Relaxed structures: Sn2GeSiO8

A uniaxial stress strained Sn2GeSiO8 along [010]. Positive strain is tensile. Indices refer to the conventional cell of the ordered crystal (Cmmm). The atoms and the rest of the lattice relaxed, so that the only stress is the imposed one.

Sn2GeSiO8 (Cmmm), -1% uniaxial strain along [010], relaxed in PBEsol (VASP):
{"group": "Cmmm", "cell": {"a": 6.356, "b": 6.426, "c": 6.038}, "sites": [["Ge", "2c", 0, 0.5, 0.5], ["O", "4g", 0.2194, 0, 0], ["O", "4h", 0.2084, 0, 0.5], ["O", "8n", 0, 0.32, 0.238], ["Si", "2b", 0, 0.5, 0], ["Sn", "4k", 0, 0, 0.2454]]}

Sn2GeSiO8 (Cmmm), -2% uniaxial strain along [010], relaxed in PBEsol (VASP):
{"group": "Cmmm", "cell": {"a": 6.35, "b": 6.362, "c": 6.056}, "sites": [["Ge", "2c", 0, 0.5, 0.5], ["O", "4g", 0.2198, 0, 0], ["O", "4h", 0.2086, 0, 0.5], ["O", "8n", 0, 0.3198, 0.238], ["Si", "2b", 0, 0.5, 0], ["Sn", "4k", 0, 0, 0.2453]]}

Sn2GeSiO8 (Cmmm), -3% uniaxial strain along [010], relaxed in PBEsol (VASP):
{"group": "Cmmm", "cell": {"a": 6.297, "b": 6.343, "c": 6.075}, "sites": [["Ge", "2c", 0, 0.5, 0.5], ["O", "4i", 0, 0.2201, 0], ["O", "4j", 0, 0.2088, 0.5], ["O", "8o", 0.1802, 0.5, 0.238], ["Si", "2b", 0, 0.5, 0], ["Sn", "4k", 0, 0, 0.2452]]}

Sn2GeSiO8 (Cmmm), -3% uniaxial strain along [010], other dimensions held, relaxed in PBEsol (VASP):
{"group": "Cmmm", "cell": {"a": 6.297, "b": 6.362, "c": 6.021}, "sites": [["Ge", "2c", 0, 0.5, 0.5], ["O", "4i", 0, 0.2203, 0], ["O", "4j", 0, 0.2092, 0.5], ["O", "8o", 0.1802, 0.5, 0.238], ["Si", "2b", 0, 0.5, 0], ["Sn", "4k", 0, 0, 0.2453]]}
